Crystal record: Ta2WCo9 (P-3m1)

This crystal was built from Ta2NbCo9 (P-3m1; itself made from TaCo3 by substitution) by replacing Nb by W.

How was it computed?
The geometry is from PBE (VASP, 450 eV cutoff) under symmetry constraints. Single-point runs followed with rSCAN (VASP). Values from the machine-learned potential SevenNet-l3i5 follow a separate relaxation.

Computing times, on virtual CPUs of a shared server
Method | k-points | One run
PBE (VASP) | 8×8×5 | 78 s on 4 CPUs
rSCAN (VASP) | 8×8×5 | 4.4 min on 6 CPUs
SevenNet-l3i5 | n/a | under 1 s on 1 CPU
One run is the wall time to compute the 12-atom cell from scratch, at fixed geometry with those k-points, plus any analysis of its bands, orbitals and charges, which differs between methods.

The density of states is a broadened average over interpolated bands, and can be 20% or more from the value at the Fermi level itself. The properties listed below are for a state with no moment on Co.

What does the calculation predict?
Property | PBE | SevenNet-l3i5 | rSCAN
Formation energy (eV/atom) | −0.181 | −0.218 | n/a
Volume per atom (Å³) | 11.85 | 11.87 | n/a
Bulk modulus (GPa) | n/a | 270 | n/a
Density of states within 0.4 eV of E_F (states/eV per atom) | 0.98 | n/a | 0.83

It has no band gap in PBE, and the states at the Fermi level are mainly Co d.

What is known of its stability?
At 0 K, SevenNet-l3i5 finds no imaginary vibration in a supercell of 48 atoms.

Where are the atoms?
{"space_group": "P-3m1 (No. 164)", "abc_angstrom": [5.117, 5.117, 6.269], "angles": [90, 90, 120], "sites": [["Co", "3e", 0, 0.5, 0], ["Co", "6i", 0.1652, 0.3303, 0.3293], ["W", "1a", 0, 0, 0], ["Ta", "2d", 0.6667, 0.3333, 0.3359]]}